Relaxed structures: Al3GaP4S12Se4

Biaxial strain was applied to Al3GaP4S12Se4 in the (001) plane. Positive strain is tensile. Indices refer to the conventional cell of the ordered crystal (P1). The atoms and the rest of the lattice relaxed, so that the only stress is the imposed one.

Al3GaP4S12Se4 (P1), -1% biaxial strain in the (001) plane, relaxed in r2SCAN (VASP):
24
Lattice="0.151 -7.945 -0.0082 8.7597 -0.0096 -0.0011 -4.3324 3.8386 8.0959" pbc="T T T"
Al 4.458 -3.978 0.003
S 1.237 -5.941 0.241
S 5.515 -1.986 0.251
Se 7.784 -3.837 1.93
Se 3.327 0.128 1.948
P 2.307 -5.947 1.989
S 3.374 -4.198 1.986
P 6.6 -1.974 1.993
S 7.651 -0.221 2.002
S 1.261 -6 3.751
S 5.568 -2.032 3.763
Al 0.135 -4.043 4.041
Al 4.44 -0.076 4.056
S 1.202 -2.052 4.292
S 5.499 1.917 4.309
S -0.947 -4.259 6.025
Se 3.439 -3.919 5.969
P 2.28 -2.042 6.04
S 3.358 -0.3 6.041
Se -0.99 0.066 5.989
P -2.161 1.936 6.046
S 1.245 -2.098 7.806
S -3.175 1.867 7.82
Ga 4.418 3.826 8.091

Al3GaP4S12Se4 (P1), -1% biaxial strain in the (001) plane, relaxed in PBEsol (VASP):
24
Lattice="0.1411 -7.8333 -0.0086 8.6819 -0.0001 -0.0024 -4.2911 3.7806 7.9735" pbc="T T T"
Al 4.406 -3.922 0.003
S 1.206 -5.819 0.211
S 5.443 -1.909 0.218
Se 7.735 -3.802 1.836
Se 3.324 0.102 1.86
P 2.282 -5.865 1.964
S 3.332 -4.098 2.001
P 6.539 -1.941 1.962
S 7.579 -0.173 2.007
S 1.237 -5.969 3.732
S 5.515 -2.05 3.742
Al 0.133 -3.989 3.978
Al 4.405 -0.074 3.997
S 1.176 -1.975 4.198
S 5.436 1.945 4.215
Se 3.419 -3.887 5.825
Se -0.97 0.035 5.84
S -0.937 -4.162 5.977
P 2.257 -2.007 5.953
S 3.33 -0.256 5.996
P -2.138 1.913 5.957
S 1.221 -2.117 7.724
S -3.148 1.797 7.738
Ga 4.381 3.775 7.969

Al3GaP4S12Se4 (P1), -0.5% biaxial strain in the (001) plane, relaxed in r2SCAN (VASP):
24
Lattice="0.1517 -7.9851 -0.0045 8.804 -0.0097 0.0002 -4.3529 3.8537 8.0591" pbc="T T T"
Al 4.485 -3.998 0.005
S 1.243 -5.978 0.239
S 5.543 -2.003 0.248
Se 7.819 -3.852 1.925
Se 3.342 0.137 1.937
P 2.321 -5.978 1.983
S 3.388 -4.227 1.981
P 6.636 -1.986 1.987
S 7.688 -0.232 1.998
S 1.267 -6.024 3.741
S 5.595 -2.036 3.753
Al 0.14 -4.066 4.026
Al 4.468 -0.077 4.039
S 1.209 -2.073 4.272
S 5.529 1.918 4.288
Se 3.455 -3.934 5.944
S -0.953 -4.293 6.004
P 2.295 -2.055 6.015
S 3.372 -0.312 6.016
Se -0.997 0.07 5.962
P -2.168 1.942 6.019
S 1.253 -2.105 7.777
S -3.191 1.879 7.789
Ga 4.447 3.841 8.056

Al3GaP4S12Se4 (P1), -0.5% biaxial strain in the (001) plane, relaxed in PBEsol (VASP):
24
Lattice="0.1418 -7.8728 -0.0041 8.7258 -0.0001 -0.0012 -4.3114 3.7945 7.9389" pbc="T T T"
Al 4.434 -3.941 0.006
S 1.212 -5.856 0.21
S 5.471 -1.926 0.217
Se 7.769 -3.816 1.832
Se 3.339 0.109 1.85
P 2.296 -5.896 1.958
S 3.347 -4.128 1.997
P 6.575 -1.952 1.957
S 7.615 -0.184 2.003
S 1.244 -5.994 3.722
S 5.543 -2.054 3.733
Al 0.138 -4.012 3.964
Al 4.431 -0.076 3.982
S 1.182 -1.997 4.179
S 5.464 1.945 4.197
Se 3.436 -3.902 5.802
Se -0.976 0.039 5.815
P 2.271 -2.022 5.929
P -2.146 1.918 5.932
S -0.944 -4.195 5.957
S 3.343 -0.268 5.973
S 1.229 -2.126 7.696
S -3.163 1.809 7.71
Ga 4.409 3.789 7.936

Al3GaP4S12Se4 (P1), +0.5% biaxial strain in the (001) plane, relaxed in r2SCAN (VASP):
24
Lattice="0.1532 -8.0654 0.0026 8.8925 -0.0098 0.003 -4.3942 3.8854 7.9906" pbc="T T T"
Al 4.538 -4.038 0.009
S 1.258 -6.053 0.236
S 5.6 -2.04 0.245
Se 7.891 -3.878 1.913
Se 3.37 0.153 1.92
P 2.349 -6.04 1.973
S 3.417 -4.287 1.972
P 6.707 -2.008 1.975
S 7.761 -0.253 1.987
S 1.28 -6.073 3.722
S 5.652 -2.043 3.733
Al 0.151 -4.11 3.998
Al 4.522 -0.081 4.008
S 1.223 -2.114 4.234
S 5.586 1.918 4.25
Se 3.486 -3.963 5.898
Se -1.011 0.081 5.912
S -0.966 -4.358 5.962
P 2.323 -2.082 5.969
S 3.401 -0.336 5.971
P -2.185 1.955 5.97
S 1.267 -2.117 7.723
S -3.221 1.908 7.733
Ga -4.236 -4.181 7.989

Al3GaP4S12Se4 (P1), +0.5% biaxial strain in the (001) plane, relaxed in PBEsol (VASP):
24
Lattice="0.1432 -7.952 0.0039 8.8135 -0.0001 0.0015 -4.3523 3.8247 7.8738" pbc="T T T"
Al 4.489 -3.98 0.011
S 1.224 -5.932 0.209
S 5.527 -1.962 0.215
Se 7.84 -3.842 1.823
Se 3.367 0.124 1.834
P 2.323 -5.958 1.949
P 6.646 -1.974 1.947
S 3.374 -4.188 1.987
S 7.687 -0.204 1.993
S 1.258 -6.041 3.706
S 5.599 -2.06 3.716
Al 0.15 -4.056 3.939
Al 4.486 -0.078 3.952
S 1.196 -2.038 4.144
S 5.52 1.945 4.162
Se 3.466 -3.932 5.759
Se -0.991 0.049 5.77
S -0.957 -4.26 5.918
P 2.3 -2.049 5.886
S 3.371 -0.292 5.929
P -2.162 1.931 5.885
S 1.244 -2.138 7.646
S -3.193 1.837 7.657
Ga -4.351 3.819 7.871

Al3GaP4S12Se4 (P1), +1% biaxial strain in the (001) plane, relaxed in r2SCAN (VASP):
24
Lattice="0.154 -8.1055 0.0057 8.9367 -0.0098 0.0043 -4.415 3.9016 7.9574" pbc="T T T"
Al 4.565 -4.057 0.012
S 1.265 -6.092 0.235
S 5.629 -2.058 0.243
Se 7.927 -3.89 1.908
Se 3.384 0.161 1.912
P 2.362 -6.071 1.967
S 3.431 -4.317 1.967
P 6.743 -2.019 1.97
S 7.797 -0.263 1.981
S 1.287 -6.097 3.714
S 5.68 -2.046 3.724
Al 0.156 -4.132 3.984
Al 4.549 -0.082 3.993
S 1.23 -2.134 4.216
S 5.615 1.918 4.231
S -0.973 -4.39 5.942
Se 3.501 -3.977 5.876
P 2.338 -2.095 5.947
S 3.415 -0.348 5.949
Se -1.019 0.086 5.888
P -2.193 1.962 5.946
S 1.274 -2.123 7.698
S -3.236 1.923 7.706
Ga -4.252 -4.205 7.958

Al3GaP4S12Se4 (P1), +1% biaxial strain in the (001) plane, relaxed in PBEsol (VASP):
24
Lattice="0.1439 -7.9915 0.0075 8.8574 -0.0001 0.0029 -4.3728 3.8402 7.8423" pbc="T T T"
Al 4.516 -3.999 0.014
S 1.23 -5.97 0.208
S 5.555 -1.98 0.214
Se 7.875 -3.855 1.819
Se 3.381 0.132 1.827
P 2.336 -5.988 1.944
P 6.681 -1.985 1.942
S 3.388 -4.217 1.982
S 7.723 -0.214 1.987
S 1.265 -6.064 3.698
S 5.628 -2.063 3.707
Al 0.155 -4.078 3.926
Al 4.513 -0.08 3.938
S 1.203 -2.058 4.127
S 5.549 1.945 4.144
Se 3.481 -3.947 5.739
Se -0.999 0.054 5.748
S -0.964 -4.292 5.898
P 2.314 -2.062 5.865
S 3.385 -0.304 5.907
P -2.17 1.937 5.863
S 1.252 -2.143 7.622
S -3.208 1.851 7.631
Ga -4.368 3.835 7.839

Al3GaP4S12Se4 (P1), +1% biaxial strain in the (001) plane, other dimensions held, relaxed in r2SCAN (VASP):
24
Lattice="0.154 -8.1055 -0.001 8.9367 -0.0098 0.0016 -4.4173 3.9082 8.0245" pbc="T T T"
Al 4.562 -4.057 0.007
S 1.264 -6.093 0.242
S 5.629 -2.06 0.252
Se 7.927 -3.888 1.929
Se 3.384 0.163 1.937
P 2.36 -6.069 1.977
S 3.432 -4.317 1.967
P 6.74 -2.018 1.982
S 7.798 -0.263 1.984
S 1.289 -6.09 3.728
S 5.681 -2.04 3.74
Al 0.152 -4.129 4.012
Al 4.545 -0.079 4.023
S 1.229 -2.133 4.257
S 5.614 1.919 4.274
Se 3.5 -3.972 5.93
Se -1.02 0.092 5.946
S -0.973 -4.387 5.974
P 2.334 -2.09 5.991
S 3.415 -0.345 5.983
P -2.197 1.967 5.995
S 1.274 -2.113 7.745
S -3.236 1.932 7.758
Ga -4.257 -4.198 8.02

Al3GaP4S12Se4 (P1), +1% biaxial strain in the (001) plane, other dimensions held, relaxed in PBEsol (VASP):
24
Lattice="0.1439 -7.9915 -0.0001 8.8574 -0.0001 0.0002 -4.3751 3.8477 7.9062" pbc="T T T"
Al 4.513 -4 0.008
S 1.23 -5.971 0.214
S 5.555 -1.981 0.222
Se 7.875 -3.853 1.838
Se 3.38 0.134 1.851
P 2.334 -5.986 1.952
S 3.388 -4.217 1.98
P 6.678 -1.983 1.952
S 7.723 -0.214 1.988
S 1.267 -6.058 3.711
S 5.63 -2.056 3.722
Al 0.151 -4.075 3.951
Al 4.509 -0.077 3.966
S 1.201 -2.056 4.166
S 5.547 1.946 4.185
Se 3.48 -3.941 5.789
Se -1 0.06 5.803
S -0.965 -4.288 5.927
P 2.311 -2.057 5.906
S 3.384 -0.299 5.939
P -2.174 1.942 5.909
S 1.252 -2.133 7.668
S -3.207 1.861 7.682
Ga -4.372 3.842 7.903
